Relaxed structures: Cd5ZnS6

One point defect at a time was put into Cd5ZnS6: S vacancy (site 2 of 6); Cd vacancy (site 4 of 5); Cd interstitial. The perfect cell has 24 atoms. Its lattice was held, and the atoms relaxed.

A neutral S vacancy (site 2 of 6) in Cd5ZnS6 (Pm), 24-atom cell, relaxed in r2SCAN:
23
Lattice="0 8.17 0 7.1031 -4.085 0.009 -0.0127 4.085 -10.0604" pbc="T T T"
Zn 3.447 6.126 -10.004
Zn 3.447 10.214 -10.004
S 1.166 6.211 -9.358
S 1.166 10.129 -9.358
S 4.568 4.085 -9.305
S 4.543 8.17 -9.304
Cd 1.141 6.166 -6.782
Cd 4.732 8.17 -6.756
Cd 1.141 10.174 -6.782
Cd 4.812 4.085 -6.73
S 2.377 4.085 -5.875
S 2.361 8.17 -5.821
S 5.927 1.996 -5.715
S 5.927 6.174 -5.715
Cd 2.984 4.085 -3.452
Cd 2.226 8.17 -3.276
Cd 6.083 -1.577 -3.088
Cd 6.083 1.577 -3.088
S 6.915 4.085 -2.564
S 3.58 1.964 -2.314
S 3.58 6.206 -2.314
Cd 6.945 0 -0.517
Cd 7.043 4.085 -0.03

A neutral S vacancy (site 2 of 6) in Cd5ZnS6 (Pm), 24-atom cell, relaxed in PBEsol:
23
Lattice="0 8.1065 0 7.0404 -4.0532 0.0085 -0.012 4.0532 -9.9678" pbc="T T T"
Zn 3.421 6.079 -9.908
Zn 3.421 10.134 -9.908
S 1.151 6.167 -9.275
S 1.151 10.046 -9.275
S 4.532 4.053 -9.216
S 4.511 8.106 -9.218
Cd 4.77 4.053 -6.657
Cd 1.132 6.121 -6.722
Cd 4.698 8.106 -6.694
Cd 1.132 10.092 -6.722
S 2.352 4.053 -5.829
S 2.345 8.106 -5.771
S 5.879 1.98 -5.658
S 5.879 6.127 -5.658
Cd 2.922 4.053 -3.416
Cd 2.212 8.106 -3.247
Cd 6.027 -1.568 -3.059
Cd 6.027 1.568 -3.059
S 6.856 4.053 -2.545
S 3.551 1.949 -2.297
S 3.551 6.158 -2.297
Cd 6.878 0 -0.515
Cd 6.988 4.053 -0.032

A neutral Cd vacancy (site 4 of 5) in Cd5ZnS6 (Pm), 24-atom cell, spin-polarized, relaxed in r2SCAN:
23
Lattice="0 8.17 0 7.1031 -4.085 0.009 -0.0127 4.085 -10.0604" pbc="T T T"
Zn 3.527 6.127 -10.05
Zn 3.504 10.212 -10.042
S 4.595 4.084 -9.326
S 1.292 6.127 -9.262
S 4.595 8.171 -9.326
S 1.262 10.212 -9.264
Cd 4.748 4.125 -6.766
Cd 4.748 8.13 -6.766
Cd 1.201 2.042 -6.696
Cd 1.22 6.127 -6.708
S 5.916 2.042 -5.907
S 5.946 6.127 -5.875
S 2.408 4.083 -5.794
S 2.408 8.172 -5.794
Cd 5.934 2.042 -3.345
Cd 2.371 -0.004 -3.237
Cd 2.371 4.089 -3.237
S 7.049 -0.077 -2.573
S 7.049 4.162 -2.573
S 3.581 2.042 -2.334
S 3.52 6.127 -2.292
Cd 7.077 -0.017 -0.062
Cd 7.077 4.102 -0.062

A neutral Cd vacancy (site 4 of 5) in Cd5ZnS6 (Pm), 24-atom cell, spin-polarized, relaxed in PBEsol (doubtful):
23
Lattice="0 8.1065 0 7.0404 -4.0532 0.0085 -0.012 4.0532 -9.9678" pbc="T T T"
S 4.561 4.053 -9.241
S 1.277 6.08 -9.177
S 4.561 8.107 -9.241
S 1.257 10.133 -9.182
Cd 4.716 4.122 -6.701
Cd 4.716 8.038 -6.701
Cd 1.202 6.08 -6.64
Cd 1.131 10.133 -6.633
S 5.849 2.027 -5.844
S 2.376 4.042 -5.74
S 5.868 6.08 -5.716
S 2.376 8.118 -5.74
Cd 5.907 2.027 -3.293
Cd 2.343 -0.048 -3.191
Cd 2.343 4.102 -3.191
S 6.97 -0.111 -2.562
S 6.97 4.164 -2.562
S 3.54 2.027 -2.335
S 3.592 6.08 -2.317
Cd 7.021 -0.008 -0.079
Cd 7.021 4.061 -0.079
Zn 3.514 2.027 0.001
Zn 3.492 6.08 -0.02

A neutral Cd interstitial in Cd5ZnS6 (Pm), 24-atom cell, relaxed in r2SCAN:
25
Lattice="0 8.17 0 7.1031 -4.085 0.009 -0.0127 4.085 -10.0604" pbc="T T T"
Cd 0.06 4.07 -10.046
Cd 0.06 8.185 -10.046
S 4.549 4.206 -9.45
S 4.549 8.049 -9.45
S 1.463 6.127 -9.274
S 1.348 10.212 -9.259
Cd 5.887 2.042 -8.404
Cd 4.683 4.098 -6.769
Cd 4.683 8.157 -6.769
Cd 1.206 2.042 -6.723
Cd 1.116 6.127 -6.655
S 5.91 6.127 -5.918
S 2.352 4.099 -5.841
S 2.352 8.156 -5.841
S 5.843 2.042 -5.57
Cd 5.893 6.127 -3.383
Cd 2.382 4.117 -3.325
Cd 2.382 8.138 -3.325
Cd 5.902 2.042 -3.087
S 3.487 2.042 -2.466
S 0.02 4.04 -2.48
S 0.02 8.215 -2.48
S 3.569 6.127 -2.382
Zn 3.541 2.042 -0.19
Zn 3.541 6.127 -0.061

A neutral Cd interstitial in Cd5ZnS6 (Pm), 24-atom cell, relaxed in PBEsol:
25
Lattice="0 8.1065 0 7.0404 -4.0532 0.0085 -0.012 4.0532 -9.9678" pbc="T T T"
Cd 0.05 4.027 -9.954
Cd 0.05 8.132 -9.954
S 4.509 4.182 -9.34
S 4.509 7.977 -9.34
S 1.441 6.08 -9.196
S 1.331 10.133 -9.162
Cd 5.841 2.027 -8.347
Cd 1.194 2.027 -6.652
Cd 4.636 4.086 -6.707
Cd 4.636 8.074 -6.707
Cd 1.135 6.08 -6.608
S 2.331 4.066 -5.779
S 5.861 6.08 -5.845
S 2.331 8.094 -5.779
S 5.796 2.027 -5.581
Cd 2.36 4.093 -3.284
Cd 5.833 6.08 -3.336
Cd 2.36 8.066 -3.284
Cd 5.858 2.027 -3.104
S 3.468 2.027 -2.465
S 0.014 4.015 -2.46
S 0.014 8.144 -2.46
S 3.535 6.08 -2.339
Zn 3.513 2.027 -0.202
Zn 3.521 6.08 -0.028
